Relaxed structures: Al2O3

Biaxial strain was applied to Al2O3 in the (0001) plane. Positive strain is tensile. The atoms and the rest of the lattice relaxed, so that the only stress is the imposed one.

Al2O3 (R-3c), -1.2% biaxial strain in the (0001) plane, relaxed in PBE (VASP):
{"group": "R-3c", "cell": {"a": 4.75, "c": 13.195}, "sites": [["Al", "12c", 0, 0, 0.1485], ["O", "18e", 0, 0.3069, 0.25]]}

Al2O3 (R-3c), -2.4% biaxial strain in the (0001) plane, relaxed in PBE (VASP):
{"group": "R-3c", "cell": {"a": 4.693, "c": 13.272}, "sites": [["Al", "12c", 0, 0, 0.1491], ["O", "18e", 0, 0.3076, 0.75]]}

Al2O3 (R-3c), -3.6% biaxial strain in the (0001) plane, relaxed in PBE (VASP):
{"group": "R-3c", "cell": {"a": 4.635, "c": 13.352}, "sites": [["Al", "12c", 0, 0, 0.1499], ["O", "18e", 0, 0.3084, 0.75]]}

Al2O3 (R-3c), -3.6% biaxial strain in the (0001) plane, other dimensions held, relaxed in PBE (VASP):
{"group": "R-3c", "cell": {"a": 4.635, "c": 13.119}, "sites": [["Al", "12c", 0, 0, 0.1494], ["O", "18e", 0, 0.3081, 0.75]]}
